Relaxed structures: B2NP

In B2NP at 2 GPa, every P atom was replaced by As or Sb. Each began in the structure of B2NP, and the atoms and the lattice relaxed at 2 GPa within its symmetry.

B2NP (P3m1), at 2 GPa, relaxed in rev-vdW-DF2 (VASP):
{"group": "P3m1", "cell": {"a": 2.702, "c": 18.37}, "sites": [["B", "1b", "1/3", "2/3", 0.0035], ["B", "1b", "1/3", "2/3", 0.334], ["B", "1b", "1/3", "2/3", 0.6778], ["B", "1c", "2/3", "1/3", 0.1663], ["B", "1c", "2/3", "1/3", 0.5681], ["B", "1c", "2/3", "1/3", 0.8475], ["N", "1a", 0, 0, 0.1666], ["N", "1c", "2/3", "1/3", 0.3337], ["N", "1c", "2/3", "1/3", 0.6521], ["P", "1a", 0, 0, 0.5071], ["P", "1a", 0, 0, 0.7913], ["P", "1c", "2/3", "1/3", 0.952]]}

B2NP (P3m1), at 2 GPa, relaxed in LDA (CP2K):
{"group": "P3m1", "cell": {"a": 2.672, "c": 18.223}, "sites": [["B", "1b", "1/3", "2/3", 0.0025], ["B", "1b", "1/3", "2/3", 0.3342], ["B", "1b", "1/3", "2/3", 0.6787], ["B", "1c", "2/3", "1/3", 0.1664], ["B", "1c", "2/3", "1/3", 0.5689], ["B", "1c", "2/3", "1/3", 0.8468], ["N", "1a", 0, 0, 0.1665], ["N", "1c", "2/3", "1/3", 0.3338], ["N", "1c", "2/3", "1/3", 0.6527], ["P", "1a", 0, 0, 0.5077], ["P", "1a", 0, 0, 0.7905], ["P", "1c", "2/3", "1/3", 0.9512]]}

B2NAs (P3m1), at 2 GPa, relaxed in rev-vdW-DF2 (VASP):
{"group": "P3m1", "cell": {"a": 2.739, "c": 19.529}, "sites": [["As", "1a", 0, 0, 0.5008], ["As", "1a", 0, 0, 0.7785], ["As", "1c", "2/3", "1/3", 0.9467], ["B", "1b", "1/3", "2/3", 0.023], ["B", "1b", "1/3", "2/3", 0.3365], ["B", "1b", "1/3", "2/3", 0.6671], ["B", "1c", "2/3", "1/3", 0.179], ["B", "1c", "2/3", "1/3", 0.5655], ["B", "1c", "2/3", "1/3", 0.8423], ["N", "1a", 0, 0, 0.1798], ["N", "1c", "2/3", "1/3", 0.337], ["N", "1c", "2/3", "1/3", 0.6438]]}

B2NAs (P3m1), at 2 GPa, relaxed in LDA (CP2K):
{"group": "P3m1", "cell": {"a": 2.709, "c": 19.266}, "sites": [["As", "1a", 0, 0, 0.5019], ["As", "1a", 0, 0, 0.779], ["As", "1c", "2/3", "1/3", 0.947], ["B", "1b", "1/3", "2/3", 0.0185], ["B", "1b", "1/3", "2/3", 0.3369], ["B", "1b", "1/3", "2/3", 0.6688], ["B", "1c", "2/3", "1/3", 0.178], ["B", "1c", "2/3", "1/3", 0.5664], ["B", "1c", "2/3", "1/3", 0.8425], ["N", "1a", 0, 0, 0.1787], ["N", "1c", "2/3", "1/3", 0.3373], ["N", "1c", "2/3", "1/3", 0.645]]}

B2NSb (P3m1), at 2 GPa, relaxed in rev-vdW-DF2 (VASP):
{"group": "P3m1", "cell": {"a": 2.782, "c": 22.172}, "sites": [["B", "1b", "1/3", "2/3", 0.0592], ["B", "1b", "1/3", "2/3", 0.3311], ["B", "1b", "1/3", "2/3", 0.6465], ["B", "1c", "2/3", "1/3", 0.1935], ["B", "1c", "2/3", "1/3", 0.5595], ["B", "1c", "2/3", "1/3", 0.8551], ["N", "1a", 0, 0, 0.1946], ["N", "1c", "2/3", "1/3", 0.3317], ["N", "1c", "2/3", "1/3", 0.6265], ["Sb", "1a", 0, 0, 0.4756], ["Sb", "1a", 0, 0, 0.7628], ["Sb", "1c", "2/3", "1/3", 0.964]]}

B2NSb (P3m1), at 2 GPa, relaxed in LDA (CP2K):
{"group": "P3m1", "cell": {"a": 2.753, "c": 21.957}, "sites": [["B", "1b", "1/3", "2/3", 0.0598], ["B", "1b", "1/3", "2/3", 0.3314], ["B", "1b", "1/3", "2/3", 0.6442], ["B", "1c", "2/3", "1/3", 0.1933], ["B", "1c", "2/3", "1/3", 0.5591], ["B", "1c", "2/3", "1/3", 0.8548], ["N", "1a", 0, 0, 0.1944], ["N", "1c", "2/3", "1/3", 0.332], ["N", "1c", "2/3", "1/3", 0.6266], ["Sb", "1a", 0, 0, 0.4777], ["Sb", "1a", 0, 0, 0.7641], ["Sb", "1c", "2/3", "1/3", 0.9625]]}
